Relaxed structures: HfRh2Ga

In HfRh2Ga, one Rh atom in 16 was replaced by Ni, Ru or Pt. All runs used one cell of 32 atoms, in which the atoms and the lattice relaxed.

HfRh2Ga (I4/mmm), relaxed in PBEsol:
{"group": "I4/mmm", "cell": {"a": 4.183, "c": 6.89}, "sites": [["Ga", "2b", 0, 0, 0.5], ["Hf", "2a", 0, 0, 0], ["Rh", "4d", 0, 0.5, 0.25]]}

HfRh2Ga (I4/mmm), relaxed in HSE06:
{"group": "I4/mmm", "cell": {"a": 4.217, "c": 6.863}, "sites": [["Ga", "2b", 0, 0, 0.5], ["Hf", "2a", 0, 0, 0], ["Rh", "4d", 0, 0.5, 0.25]]}

Ni substituting for Rh in HfRh2Ga (I4/mmm), 1 in 16, relaxed in r2SCAN:
{"group": "I-4m2", "cell": {"a": 8.37, "c": 13.89}, "sites": [["Ga", "8i", 0, 0.2492, 0.1247], ["Ga", "8i", 0, 0.2519, 0.6253], ["Hf", "8i", 0, 0.2485, 0.3744], ["Hf", "8i", 0, 0.2521, 0.8753], ["Ni", "2d", 0, 0.5, 0.75], ["Rh", "2a", 0, 0, 0], ["Rh", "2b", 0, 0, 0.5], ["Rh", "2c", 0, 0.5, 0.25], ["Rh", "4e", 0, 0, 0.249], ["Rh", "4f", 0, 0.5, 0.0015], ["Rh", "8g", 0.2497, 0.2497, 0.5], ["Rh", "8h", 0.247, 0.253, 0.75]]}

Ni substituting for Rh in HfRh2Ga (I4/mmm), 1 in 16, relaxed in PBEsol:
{"group": "I-4m2", "cell": {"a": 8.313, "c": 13.883}, "sites": [["Ga", "8i", 0, 0.2491, 0.1246], ["Ga", "8i", 0, 0.2517, 0.6252], ["Hf", "8i", 0, 0.2487, 0.3745], ["Hf", "8i", 0, 0.2521, 0.8752], ["Ni", "2d", 0, 0.5, 0.75], ["Rh", "2a", 0, 0, 0], ["Rh", "2b", 0, 0, 0.5], ["Rh", "2c", 0, 0.5, 0.25], ["Rh", "4e", 0, 0, 0.2491], ["Rh", "4f", 0, 0.5, 0.0014], ["Rh", "8g", 0.2497, 0.2497, 0.5], ["Rh", "8h", 0.2473, 0.2527, 0.75]]}

Ni substituting for Rh in HfRh2Ga (I4/mmm), 1 in 16, relaxed in HSE06:
{"group": "I-4m2", "cell": {"a": 8.38, "c": 13.838}, "sites": [["Ga", "8i", 0, 0.2491, 0.1247], ["Ga", "8i", 0, 0.2511, 0.6246], ["Hf", "8i", 0, 0.2485, 0.3742], ["Hf", "8i", 0, 0.2518, 0.8755], ["Ni", "2d", 0, 0.5, 0.75], ["Rh", "2a", 0, 0, 0], ["Rh", "2b", 0, 0, 0.5], ["Rh", "2c", 0, 0.5, 0.25], ["Rh", "4e", 0, 0, 0.2489], ["Rh", "4f", 0, 0.5, 0.0015], ["Rh", "8g", 0.2497, 0.2497, 0.5], ["Rh", "8h", 0.247, 0.253, 0.75]]}

Ru substituting for Rh in HfRh2Ga (I4/mmm), 1 in 16, relaxed in r2SCAN:
{"group": "I-4m2", "cell": {"a": 8.471, "c": 13.624}, "sites": [["Ga", "8i", 0, 0.2512, 0.1244], ["Ga", "8i", 0, 0.2514, 0.6271], ["Hf", "8i", 0, 0.2477, 0.8728], ["Hf", "8i", 0, 0.2525, 0.3768], ["Rh", "2a", 0, 0, 0], ["Rh", "2b", 0, 0, 0.5], ["Rh", "2c", 0, 0.5, 0.25], ["Rh", "4e", 0, 0, 0.2534], ["Rh", "4f", 0, 0.5, 0.5061], ["Rh", "8g", 0.249, 0.249, 0], ["Rh", "8h", 0.2475, 0.2525, 0.25], ["Ru", "2d", 0, 0.5, 0.75]]}

Ru substituting for Rh in HfRh2Ga (I4/mmm), 1 in 16, relaxed in PBEsol:
{"group": "I-4m2", "cell": {"a": 8.413, "c": 13.621}, "sites": [["Ga", "8i", 0, 0.251, 0.1244], ["Ga", "8i", 0, 0.2512, 0.6269], ["Hf", "8i", 0, 0.2482, 0.8729], ["Hf", "8i", 0, 0.2521, 0.3766], ["Rh", "2a", 0, 0, 0], ["Rh", "2b", 0, 0, 0.5], ["Rh", "2c", 0, 0.5, 0.25], ["Rh", "4e", 0, 0, 0.2527], ["Rh", "4f", 0, 0.5, 0.5051], ["Rh", "8g", 0.2492, 0.2492, 0], ["Rh", "8h", 0.2477, 0.2523, 0.25], ["Ru", "2d", 0, 0.5, 0.75]]}

Ru substituting for Rh in HfRh2Ga (I4/mmm), 1 in 16, relaxed in HSE06:
{"group": "I-4m2", "cell": {"a": 8.477, "c": 13.579}, "sites": [["Ga", "8i", 0, 0.2516, 0.1242], ["Ga", "8i", 0, 0.2519, 0.6272], ["Hf", "8i", 0, 0.2467, 0.8723], ["Hf", "8i", 0, 0.2535, 0.3775], ["Rh", "2a", 0, 0, 0], ["Rh", "2b", 0, 0, 0.5], ["Rh", "2c", 0, 0.5, 0.25], ["Rh", "4e", 0, 0, 0.2551], ["Rh", "4f", 0, 0.5, 0.5082], ["Rh", "8g", 0.2485, 0.2485, 0], ["Rh", "8h", 0.2471, 0.2529, 0.25], ["Ru", "2d", 0, 0.5, 0.75]]}

Pt substituting for Rh in HfRh2Ga (I4/mmm), 1 in 16, relaxed in r2SCAN:
{"group": "I-4m2", "cell": {"a": 8.379, "c": 13.988}, "sites": [["Ga", "8i", 0, 0.2481, 0.6219], ["Ga", "8i", 0, 0.2498, 0.1256], ["Hf", "8i", 0, 0.2491, 0.877], ["Hf", "8i", 0, 0.2494, 0.374], ["Pt", "2d", 0, 0.5, 0.75], ["Rh", "2a", 0, 0, 0], ["Rh", "2b", 0, 0, 0.5], ["Rh", "2c", 0, 0.5, 0.25], ["Rh", "4e", 0, 0, 0.2492], ["Rh", "4f", 0, 0.5, 0.0026], ["Rh", "8g", 0.2498, 0.2498, 0.5], ["Rh", "8h", 0.2486, 0.2514, 0.75]]}

Pt substituting for Rh in HfRh2Ga (I4/mmm), 1 in 16, relaxed in PBEsol:
{"group": "I-4m2", "cell": {"a": 8.321, "c": 13.984}, "sites": [["Ga", "8i", 0, 0.248, 0.622], ["Ga", "8i", 0, 0.2499, 0.1256], ["Hf", "8i", 0, 0.249, 0.877], ["Hf", "8i", 0, 0.2495, 0.374], ["Pt", "2d", 0, 0.5, 0.75], ["Rh", "2a", 0, 0, 0], ["Rh", "2b", 0, 0, 0.5], ["Rh", "2c", 0, 0.5, 0.25], ["Rh", "4e", 0, 0, 0.2493], ["Rh", "4f", 0, 0.5, 0.0023], ["Rh", "8g", 0.2498, 0.2498, 0.5], ["Rh", "8h", 0.2485, 0.2515, 0.75]]}

Pt substituting for Rh in HfRh2Ga (I4/mmm), 1 in 16, relaxed in HSE06:
{"group": "I-4m2", "cell": {"a": 8.388, "c": 13.933}, "sites": [["Ga", "8i", 0, 0.2482, 0.6219], ["Ga", "8i", 0, 0.2499, 0.1257], ["Hf", "8i", 0, 0.2488, 0.8771], ["Hf", "8i", 0, 0.2493, 0.3739], ["Pt", "2d", 0, 0.5, 0.75], ["Rh", "2a", 0, 0, 0], ["Rh", "2b", 0, 0, 0.5], ["Rh", "2c", 0, 0.5, 0.25], ["Rh", "4e", 0, 0, 0.2493], ["Rh", "4f", 0, 0.5, 0.0026], ["Rh", "8g", 0.2497, 0.2497, 0.5], ["Rh", "8h", 0.2485, 0.2515, 0.75]]}
